Relaxed structures: HfTaAl4

In HfTaAl4, one Hf atom in 4 was replaced by Sc, Ti or Zr. All runs used one cell of 24 atoms, in which the atoms and the lattice relaxed.

HfTaAl4 (F-43m), relaxed in PBEsol (VASP):
{"group": "F-43m", "cell": {"a": 7.292}, "sites": [["Al", "16e", 0.1251, 0.1251, 0.6251], ["Hf", "4a", 0, 0, 0], ["Ta", "4c", 0.25, 0.25, 0.25]]}

HfTaAl4 (F-43m), relaxed in revTPSS (VASP):
{"group": "F-43m", "cell": {"a": 7.292}, "sites": [["Al", "16e", 0.1251, 0.1251, 0.6251], ["Hf", "4a", 0, 0, 0], ["Ta", "4c", 0.25, 0.25, 0.25]]}

HfTaAl4 (F-43m), relaxed in MS0 (VASP):
{"group": "F-43m", "cell": {"a": 7.305}, "sites": [["Al", "16e", 0.1251, 0.1251, 0.6251], ["Hf", "4a", 0, 0, 0], ["Ta", "4c", 0.25, 0.25, 0.25]]}

HfTaAl4 (F-43m), relaxed in HSE06 (VASP):
{"group": "F-43m", "cell": {"a": 7.304}, "sites": [["Al", "16e", 0.1251, 0.1251, 0.6251], ["Hf", "4a", 0, 0, 0], ["Ta", "4c", 0.25, 0.25, 0.25]]}

Sc substituting for Hf in HfTaAl4 (F-43m), 1 in 4, relaxed in r2SCAN (VASP):
{"group": "P-43m", "cell": {"a": 7.317}, "sites": [["Al", "4e", 0.3753, 0.3753, 0.6247], ["Al", "12i", 0.1256, 0.1256, 0.6243], ["Hf", "3c", 0, 0.5, 0.5], ["Sc", "1a", 0, 0, 0], ["Ta", "4e", 0.2534, 0.2534, 0.2534]]}

Sc substituting for Hf in HfTaAl4 (F-43m), 1 in 4, relaxed in PBEsol (VASP):
{"group": "P-43m", "cell": {"a": 7.302}, "sites": [["Al", "4e", 0.3752, 0.3752, 0.6248], ["Al", "12i", 0.1255, 0.1255, 0.6244], ["Hf", "3c", 0, 0.5, 0.5], ["Sc", "1a", 0, 0, 0], ["Ta", "4e", 0.2533, 0.2533, 0.2533]]}

Sc substituting for Hf in HfTaAl4 (F-43m), 1 in 4, relaxed in revTPSS (VASP):
{"group": "P-43m", "cell": {"a": 7.303}, "sites": [["Al", "4e", 0.3753, 0.3753, 0.6247], ["Al", "12i", 0.1256, 0.1256, 0.6243], ["Hf", "3c", 0, 0.5, 0.5], ["Sc", "1a", 0, 0, 0], ["Ta", "4e", 0.2533, 0.2533, 0.2533]]}

Sc substituting for Hf in HfTaAl4 (F-43m), 1 in 4, relaxed in MS0 (VASP):
{"group": "P-43m", "cell": {"a": 7.32}, "sites": [["Al", "4e", 0.3753, 0.3753, 0.6247], ["Al", "12i", 0.1257, 0.1257, 0.6243], ["Hf", "3c", 0, 0.5, 0.5], ["Sc", "1a", 0, 0, 0], ["Ta", "4e", 0.2542, 0.2542, 0.2542]]}

Ti substituting for Hf in HfTaAl4 (F-43m), 1 in 4, relaxed in r2SCAN (VASP):
{"group": "P-43m", "cell": {"a": 7.282}, "sites": [["Al", "4e", 0.3746, 0.3746, 0.6254], ["Al", "12i", 0.1242, 0.1242, 0.6266], ["Hf", "3c", 0, 0.5, 0.5], ["Ta", "4e", 0.2488, 0.2488, 0.2488], ["Ti", "1a", 0, 0, 0]]}

Ti substituting for Hf in HfTaAl4 (F-43m), 1 in 4, relaxed in PBEsol (VASP):
{"group": "P-43m", "cell": {"a": 7.269}, "sites": [["Al", "4e", 0.3747, 0.3747, 0.6253], ["Al", "12i", 0.1242, 0.1242, 0.6266], ["Hf", "3c", 0, 0.5, 0.5], ["Ta", "4e", 0.2489, 0.2489, 0.2489], ["Ti", "1a", 0, 0, 0]]}

Ti substituting for Hf in HfTaAl4 (F-43m), 1 in 4, relaxed in revTPSS (VASP):
{"group": "P-43m", "cell": {"a": 7.269}, "sites": [["Al", "4e", 0.3747, 0.3747, 0.6253], ["Al", "12i", 0.1242, 0.1242, 0.6266], ["Hf", "3c", 0, 0.5, 0.5], ["Ta", "4e", 0.2488, 0.2488, 0.2488], ["Ti", "1a", 0, 0, 0]]}

Ti substituting for Hf in HfTaAl4 (F-43m), 1 in 4, relaxed in MS0 (VASP):
{"group": "P-43m", "cell": {"a": 7.284}, "sites": [["Al", "4e", 0.3746, 0.3746, 0.6254], ["Al", "12i", 0.1244, 0.1244, 0.6265], ["Hf", "3c", 0, 0.5, 0.5], ["Ta", "4e", 0.2486, 0.2486, 0.2486], ["Ti", "1a", 0, 0, 0]]}

Zr substituting for Hf in HfTaAl4 (F-43m), 1 in 4, relaxed in r2SCAN (VASP):
{"group": "P-43m", "cell": {"a": 7.314}, "sites": [["Al", "4e", 0.375, 0.375, 0.625], ["Al", "12i", 0.1253, 0.1253, 0.6245], ["Hf", "3c", 0, 0.5, 0.5], ["Ta", "4e", 0.251, 0.251, 0.251], ["Zr", "1a", 0, 0, 0]]}

Zr substituting for Hf in HfTaAl4 (F-43m), 1 in 4, relaxed in PBEsol (VASP):
{"group": "P-43m", "cell": {"a": 7.3}, "sites": [["Al", "4e", 0.375, 0.375, 0.625], ["Al", "12i", 0.1252, 0.1252, 0.6247], ["Hf", "3c", 0, 0.5, 0.5], ["Ta", "4e", 0.2509, 0.2509, 0.2509], ["Zr", "1a", 0, 0, 0]]}

Zr substituting for Hf in HfTaAl4 (F-43m), 1 in 4, relaxed in revTPSS (VASP):
{"group": "P-43m", "cell": {"a": 7.301}, "sites": [["Al", "4e", 0.375, 0.375, 0.625], ["Al", "12i", 0.1253, 0.1253, 0.6246], ["Hf", "3c", 0, 0.5, 0.5], ["Ta", "4e", 0.2509, 0.2509, 0.2509], ["Zr", "1a", 0, 0, 0]]}

Zr substituting for Hf in HfTaAl4 (F-43m), 1 in 4, relaxed in MS0 (VASP):
{"group": "P-43m", "cell": {"a": 7.315}, "sites": [["Al", "4e", 0.375, 0.375, 0.625], ["Al", "12i", 0.1254, 0.1254, 0.6245], ["Hf", "3c", 0, 0.5, 0.5], ["Ta", "4e", 0.2512, 0.2512, 0.2512], ["Zr", "1a", 0, 0, 0]]}

Zr substituting for Hf in HfTaAl4 (F-43m), 1 in 4, relaxed in HSE06 (VASP):
{"group": "P-43m", "cell": {"a": 7.312}, "sites": [["Al", "4e", 0.375, 0.375, 0.625], ["Al", "12i", 0.1253, 0.1253, 0.6247], ["Hf", "3c", 0, 0.5, 0.5], ["Ta", "4e", 0.2509, 0.2509, 0.2509], ["Zr", "1a", 0, 0, 0]]}
